Relaxed structures: Al2O3

In Al2O3, every Al atom was replaced by Sc or Ga. Each began in the structure of Al2O3, and the atoms and the lattice relaxed within its symmetry.

Sc2O3 (Pna21), relaxed in r2SCAN:
{"group": "Pna2_1", "cell": {"a": 5.405, "b": 9.173, "c": 9.94}, "sites": [["O", "4a", 0.0129, 0.8281, 0.1354], ["O", "4a", 0.0199, 0.4832, 0.6393], ["O", "4a", 0.0441, 0.1754, 0.1501], ["O", "4a", 0.1519, 0.6657, 0.3759], ["O", "4a", 0.1547, 0.9919, 0.4168], ["O", "4a", 0.1576, 0.3394, 0.4078], ["Sc", "4a", 0.182, 0.0335, 0.0073], ["Sc", "4a", 0.1862, 0.6608, 0.0153], ["Sc", "4a", 0.1921, 0.3461, 0.7897], ["Sc", "4a", 0.1991, 0.3581, 0.2083]]}

Sc2O3 (Pna21), relaxed in PBEsol:
{"group": "Pna2_1", "cell": {"a": 5.379, "b": 9.135, "c": 9.892}, "sites": [["O", "4a", 0.0124, 0.8281, 0.1355], ["O", "4a", 0.0204, 0.4828, 0.6393], ["O", "4a", 0.0451, 0.1751, 0.1506], ["O", "4a", 0.1518, 0.6656, 0.3755], ["O", "4a", 0.1549, 0.9915, 0.4172], ["O", "4a", 0.1579, 0.3394, 0.4078], ["Sc", "4a", 0.1821, 0.0333, 0.0071], ["Sc", "4a", 0.1865, 0.6609, 0.0154], ["Sc", "4a", 0.1925, 0.3462, 0.7895], ["Sc", "4a", 0.1991, 0.3583, 0.2081]]}

Ga2O3 (Pna21), relaxed in r2SCAN:
{"group": "Pna2_1", "cell": {"a": 5.043, "b": 8.673, "c": 9.285}, "sites": [["Ga", "4a", 0.1785, 0.3483, 0.2069], ["Ga", "4a", 0.1788, 0.032, 0.0046], ["Ga", "4a", 0.1876, 0.6617, 0.0176], ["Ga", "4a", 0.1923, 0.3493, 0.7953], ["O", "4a", 0.021, 0.1675, 0.1467], ["O", "4a", 0.0221, 0.4881, 0.6416], ["O", "4a", 0.0271, 0.8247, 0.1352], ["O", "4a", 0.1506, 0.6708, 0.3797], ["O", "4a", 0.1508, 0.0019, 0.4121], ["O", "4a", 0.1535, 0.3409, 0.4064]]}

Ga2O3 (Pna21), relaxed in PBEsol:
{"group": "Pna2_1", "cell": {"a": 5.062, "b": 8.687, "c": 9.293}, "sites": [["Ga", "4a", 0.1778, 0.0313, 0.0045], ["Ga", "4a", 0.1783, 0.3482, 0.2064], ["Ga", "4a", 0.1868, 0.6619, 0.0176], ["Ga", "4a", 0.1909, 0.3492, 0.7956], ["O", "4a", 0.0208, 0.1671, 0.1469], ["O", "4a", 0.023, 0.4878, 0.6417], ["O", "4a", 0.0276, 0.825, 0.1352], ["O", "4a", 0.1516, 0.0021, 0.412], ["O", "4a", 0.1517, 0.6709, 0.3797], ["O", "4a", 0.1543, 0.3412, 0.4064]]}

Ga2O3 (Pna21), held on the lattice of Al2O3, relaxed in r2SCAN:
{"group": "Pna2_1", "cell": {"a": 4.837, "b": 8.312, "c": 8.935}, "sites": [["Ga", "4a", 0.1783, 0.0297, 0.0045], ["Ga", "4a", 0.1849, 0.6621, 0.0165], ["Ga", "4a", 0.1872, 0.3517, 0.2056], ["Ga", "4a", 0.1945, 0.3473, 0.7934], ["O", "4a", 0.0152, 0.8291, 0.1398], ["O", "4a", 0.0191, 0.4846, 0.642], ["O", "4a", 0.0335, 0.1658, 0.1475], ["O", "4a", 0.1432, 0.6728, 0.3862], ["O", "4a", 0.1475, 0.0067, 0.4041], ["O", "4a", 0.1569, 0.3399, 0.4064]]}

Ga2O3 (Pna21), held on the lattice of Al2O3, relaxed in PBEsol:
{"group": "Pna2_1", "cell": {"a": 4.853, "b": 8.328, "c": 8.951}, "sites": [["Ga", "4a", 0.178, 0.0297, 0.0041], ["Ga", "4a", 0.1847, 0.6624, 0.0166], ["Ga", "4a", 0.1875, 0.3518, 0.2051], ["Ga", "4a", 0.1943, 0.3475, 0.7937], ["O", "4a", 0.0153, 0.8293, 0.14], ["O", "4a", 0.0196, 0.4843, 0.642], ["O", "4a", 0.0343, 0.1652, 0.148], ["O", "4a", 0.1425, 0.6736, 0.3869], ["O", "4a", 0.147, 0.0076, 0.4035], ["O", "4a", 0.1569, 0.3403, 0.4063]]}
